Orthorhombic MnCoPtPd from first principles

The starting structure is that of FePd (P4/mmm), with Fe replaced by equal parts of Mn and Co and half of the Pd replaced by Pt in one ordered arrangement.

VASP relaxed the cell in PBE, with PBE PAW potentials (Mn_pv, Co, Pd, Pt), a 500 eV cutoff, Gaussian smearing of 0.1 eV. A copy was also relaxed with the machine-learned potential PET-OMat-S.

Computing times, on virtual CPUs of a shared server
Method | k-points | One run
PBE (VASP) | 8×8×6 | 2.6 min on 6 CPUs
PET-OMat-S | n/a | under 1 s on 1 CPU
One run is the wall time to compute the 8-atom cell from scratch, at fixed geometry with those k-points, plus any analysis of its bands, orbitals and charges, which differs between methods.

The density of states is a broadened average over interpolated bands, and can be 20% or more from the value at the Fermi level itself. The formation energy's elemental references include antiferromagnetic fcc Mn. Bulk MnCoPtPd was computed with one antiparallel order, which can lower its symmetry. At its relaxed geometry under PBE, the parallel order ends about 50 meV per magnetic atom higher, and no other order was tried.

data_MnCoPtPd
_symmetry_space_group_name_H-M 'Pmm2'
_symmetry_Int_Tables_number 25
_cell_length_a 2.75
_cell_length_b 3.7
_cell_length_c 5.485
_cell_angle_alpha 90
_cell_angle_beta 90
_cell_angle_gamma 90
loop_
_atom_site_label
_atom_site_fract_x
_atom_site_fract_y
_atom_site_fract_z
Mn1 0 0 0.4972
Co1 0 0 0.0051
Pd1 0.5 0.5 0.7537
Pt1 0.5 0.5 0.2441

Property | Method and value
Formation energy (eV/atom) | PBE gives −0.165, PET-OMat-S gives −0.148
Volume per atom (Å³) | PBE gives 13.95, PET-OMat-S gives 14.08
Bulk modulus (GPa) | PET-OMat-S gives 143
Density of states within 0.4 eV of E_F (states/eV per atom) | PBE gives 1.04

It has no band gap in PBE, and the states at the Fermi level are mainly Co d.

At 0 K, PET-OMat-S finds it unstable, with imaginary vibration at the zone centre (down to 48i cm⁻¹).